Relaxed structures: Cs2NaTbCl6

In Cs2NaTbCl6, one Cl atom in 18 was replaced by Se, Te or I. All runs used one cell of 30 atoms, in which the atoms and the lattice relaxed.

Cs2NaTbCl6 (started in Fm-3m), spin-polarized, relaxed in r2SCAN (VASP):
{"group": "I4/mmm", "cell": {"a": 7.601, "c": 10.764}, "sites": [["Cl", "4e", 0, 0, 0.2541], ["Cl", "8h", 0.2455, 0.2455, 0.5], ["Cs", "4d", 0, 0.5, 0.25], ["Na", "2a", 0, 0, 0], ["Tb", "2b", 0, 0, 0.5]]}

Cs2NaTbCl6 (started in Fm-3m), spin-polarized, relaxed in HSEsol (our DFT code):
{"group": "I4/mmm", "cell": {"a": 7.554, "c": 10.685}, "sites": [["Cl", "4e", 0, 0, 0.2548], ["Cl", "8h", 0.2452, 0.2452, 0.5], ["Cs", "4d", 0, 0.5, 0.25], ["Na", "2a", 0, 0, 0], ["Tb", "2b", 0, 0, 0.5]]}

Se substituting for Cl in Cs2NaTbCl6 (Fm-3m), 1 in 18, spin-polarized, relaxed in PBEsol (our DFT code):
{"group": "Fmm2", "cell": {"a": 10.668, "b": 32.012, "c": 10.748}, "sites": [["Cl", "4a", 0, 0, 0.5889], ["Cl", "8c", 0, 0.0816, 0.8226], ["Cl", "8c", 0, 0.0861, 0.3409], ["Cl", "8c", 0, 0.1662, 0.0913], ["Cl", "8c", 0, 0.1692, 0.5772], ["Cl", "8c", 0, 0.2485, 0.332], ["Cl", "8d", 0.2439, 0, 0.8278], ["Cl", "16e", 0.2442, 0.1675, 0.3341], ["Cs", "8b", 0.25, 0.25, 0.0839], ["Cs", "16e", 0.2495, 0.0816, 0.0833], ["Na", "4a", 0, 0, 0.3398], ["Na", "8c", 0, 0.1661, 0.834], ["Se", "4a", 0, 0, 0.0775], ["Tb", "4a", 0, 0, 0.8353], ["Tb", "8c", 0, 0.1671, 0.3347]]}
